Relaxed structures: Ge3Si5C4

Biaxial strain was applied to Ge3Si5C4 in the (100) plane. Positive strain is tensile. Indices refer to the conventional cell of the ordered crystal (Pm). The atoms and the rest of the lattice relaxed, so that the only stress is the imposed one.

Ge3Si5C4 (Pm), -1.6% biaxial strain in the (100) plane, relaxed in r2SCAN (VASP):
{"group": "Pm", "cell": {"a": 4.936, "b": 2.953, "c": 10.999, "beta": 92.4}, "sites": [["C", "1a", 0.7972, 0, 0.1923], ["C", "1b", 0.2014, 0.5, 0.3105], ["C", "1b", 0.2473, 0.5, 0.6287], ["C", "1b", 0.9779, 0.5, 0.2084], ["Ge", "1a", 0.4666, 0, 0.3055], ["Ge", "1b", 0.0905, 0.5, 0.8094], ["Ge", "1b", 0.1775, 0.5, 0.045], ["Si", "1a", 0.4608, 0, 0.6544], ["Si", "1a", 0.5827, 0, 0.0431], ["Si", "1a", 0.6976, 0, 0.8391], ["Si", "1a", 0.7216, 0, 0.4885], ["Si", "1b", 0.079, 0.5, 0.4751]]}

Ge3Si5C4 (Pm), -1.6% biaxial strain in the (100) plane, relaxed in PBE (VASP):
{"group": "Pm", "cell": {"a": 4.987, "b": 2.934, "c": 11.108, "beta": 93.08}, "sites": [["C", "1a", 0.7969, 0, 0.1935], ["C", "1b", 0.1956, 0.5, 0.3103], ["C", "1b", 0.2517, 0.5, 0.6274], ["C", "1b", 0.9701, 0.5, 0.2112], ["Ge", "1a", 0.4619, 0, 0.3046], ["Ge", "1b", 0.106, 0.5, 0.8075], ["Ge", "1b", 0.163, 0.5, 0.045], ["Si", "1a", 0.4682, 0, 0.654], ["Si", "1a", 0.5835, 0, 0.0432], ["Si", "1a", 0.699, 0, 0.8409], ["Si", "1a", 0.722, 0, 0.488], ["Si", "1b", 0.082, 0.5, 0.4745]]}

Ge3Si5C4 (Pm), -0.8% biaxial strain in the (100) plane, relaxed in r2SCAN (VASP):
{"group": "Pm", "cell": {"a": 4.904, "b": 2.977, "c": 11.089, "beta": 92.33}, "sites": [["C", "1a", 0.7965, 0, 0.1924], ["C", "1b", 0.2023, 0.5, 0.3105], ["C", "1b", 0.2472, 0.5, 0.6284], ["C", "1b", 0.9793, 0.5, 0.2085], ["Ge", "1a", 0.4674, 0, 0.3057], ["Ge", "1b", 0.0897, 0.5, 0.8098], ["Ge", "1b", 0.1778, 0.5, 0.0454], ["Si", "1a", 0.4604, 0, 0.6539], ["Si", "1a", 0.583, 0, 0.0434], ["Si", "1a", 0.6951, 0, 0.8389], ["Si", "1a", 0.7216, 0, 0.4883], ["Si", "1b", 0.0796, 0.5, 0.4749]]}

Ge3Si5C4 (Pm), -0.8% biaxial strain in the (100) plane, relaxed in PBE (VASP):
{"group": "Pm", "cell": {"a": 4.948, "b": 2.958, "c": 11.199, "beta": 92.92}, "sites": [["C", "1a", 0.7963, 0, 0.1936], ["C", "1b", 0.1974, 0.5, 0.31], ["C", "1b", 0.2505, 0.5, 0.6273], ["C", "1b", 0.9723, 0.5, 0.211], ["Ge", "1a", 0.4639, 0, 0.3049], ["Ge", "1b", 0.1039, 0.5, 0.8079], ["Ge", "1b", 0.1641, 0.5, 0.0453], ["Si", "1a", 0.467, 0, 0.6537], ["Si", "1a", 0.5846, 0, 0.0435], ["Si", "1a", 0.6951, 0, 0.8406], ["Si", "1a", 0.7218, 0, 0.4879], ["Si", "1b", 0.0832, 0.5, 0.4743]]}

Ge3Si5C4 (Pm), +0.8% biaxial strain in the (100) plane, relaxed in r2SCAN (VASP):
{"group": "Pm", "cell": {"a": 4.84, "b": 3.025, "c": 11.268, "beta": 92.23}, "sites": [["C", "1a", 0.7948, 0, 0.1928], ["C", "1b", 0.2044, 0.5, 0.3106], ["C", "1b", 0.2473, 0.5, 0.6277], ["C", "1b", 0.9823, 0.5, 0.2088], ["Ge", "1a", 0.4692, 0, 0.3063], ["Ge", "1b", 0.0887, 0.5, 0.8103], ["Ge", "1b", 0.1769, 0.5, 0.0462], ["Si", "1a", 0.46, 0, 0.6528], ["Si", "1a", 0.5844, 0, 0.0438], ["Si", "1a", 0.6902, 0, 0.8383], ["Si", "1a", 0.7221, 0, 0.4877], ["Si", "1b", 0.0798, 0.5, 0.4747]]}

Ge3Si5C4 (Pm), +0.8% biaxial strain in the (100) plane, relaxed in PBE (VASP):
{"group": "Pm", "cell": {"a": 4.868, "b": 3.006, "c": 11.379, "beta": 92.51}, "sites": [["C", "1a", 0.7971, 0, 0.1936], ["C", "1b", 0.2013, 0.5, 0.3096], ["C", "1b", 0.2473, 0.5, 0.6274], ["C", "1b", 0.9781, 0.5, 0.2105], ["Ge", "1a", 0.4678, 0, 0.3053], ["Ge", "1b", 0.0946, 0.5, 0.8086], ["Ge", "1b", 0.1704, 0.5, 0.046], ["Si", "1a", 0.4634, 0, 0.6532], ["Si", "1a", 0.587, 0, 0.0445], ["Si", "1a", 0.6878, 0, 0.8397], ["Si", "1a", 0.7205, 0, 0.4876], ["Si", "1b", 0.0848, 0.5, 0.4741]]}

Ge3Si5C4 (Pm), +1.6% biaxial strain in the (100) plane, relaxed in r2SCAN (VASP):
{"group": "Pm", "cell": {"a": 4.806, "b": 3.049, "c": 11.357, "beta": 92.18}, "sites": [["C", "1a", 0.7939, 0, 0.193], ["C", "1b", 0.2053, 0.5, 0.3107], ["C", "1b", 0.2473, 0.5, 0.6274], ["C", "1b", 0.9838, 0.5, 0.2091], ["Ge", "1a", 0.4699, 0, 0.3066], ["Ge", "1b", 0.0883, 0.5, 0.8103], ["Ge", "1b", 0.1764, 0.5, 0.0467], ["Si", "1a", 0.46, 0, 0.6521], ["Si", "1a", 0.5851, 0, 0.0441], ["Si", "1a", 0.6882, 0, 0.8379], ["Si", "1a", 0.7224, 0, 0.4873], ["Si", "1b", 0.0794, 0.5, 0.4747]]}

Ge3Si5C4 (Pm), +1.6% biaxial strain in the (100) plane, relaxed in PBE (VASP):
{"group": "Pm", "cell": {"a": 4.835, "b": 3.03, "c": 11.47, "beta": 92.44}, "sites": [["C", "1a", 0.7966, 0, 0.1937], ["C", "1b", 0.2025, 0.5, 0.3095], ["C", "1b", 0.2472, 0.5, 0.627], ["C", "1b", 0.9798, 0.5, 0.2105], ["Ge", "1a", 0.4689, 0, 0.3056], ["Ge", "1b", 0.093, 0.5, 0.8088], ["Ge", "1b", 0.1707, 0.5, 0.0465], ["Si", "1a", 0.4628, 0, 0.6528], ["Si", "1a", 0.5872, 0, 0.0449], ["Si", "1a", 0.6853, 0, 0.8395], ["Si", "1a", 0.7204, 0, 0.4874], ["Si", "1b", 0.0854, 0.5, 0.474]]}

Ge3Si5C4 (Pm), +1.6% biaxial strain in the (100) plane, other dimensions held, relaxed in r2SCAN (VASP):
{"group": "Pm", "cell": {"a": 4.872, "b": 3.049, "c": 11.357, "beta": 92.32}, "sites": [["C", "1a", 0.7949, 0, 0.193], ["C", "1b", 0.2049, 0.5, 0.3107], ["C", "1b", 0.25, 0.5, 0.6255], ["C", "1b", 0.9839, 0.5, 0.209], ["Ge", "1a", 0.4691, 0, 0.3068], ["Ge", "1b", 0.0866, 0.5, 0.8111], ["Ge", "1b", 0.1776, 0.5, 0.0471], ["Si", "1a", 0.4592, 0, 0.6519], ["Si", "1a", 0.5827, 0, 0.0447], ["Si", "1a", 0.6886, 0, 0.8382], ["Si", "1a", 0.7234, 0, 0.4877], ["Si", "1b", 0.0792, 0.5, 0.4742]]}

Ge3Si5C4 (Pm), +1.6% biaxial strain in the (100) plane, other dimensions held, relaxed in PBE (VASP):
{"group": "Pm", "cell": {"a": 4.908, "b": 3.03, "c": 11.47, "beta": 92.79}, "sites": [["C", "1a", 0.7972, 0, 0.1939], ["C", "1b", 0.2016, 0.5, 0.3097], ["C", "1b", 0.2511, 0.5, 0.6248], ["C", "1b", 0.9793, 0.5, 0.2107], ["Ge", "1a", 0.4675, 0, 0.306], ["Ge", "1b", 0.0933, 0.5, 0.8089], ["Ge", "1b", 0.17, 0.5, 0.0469], ["Si", "1a", 0.463, 0, 0.6523], ["Si", "1a", 0.5846, 0, 0.0456], ["Si", "1a", 0.6864, 0, 0.8399], ["Si", "1a", 0.7223, 0, 0.4878], ["Si", "1b", 0.0839, 0.5, 0.4734]]}
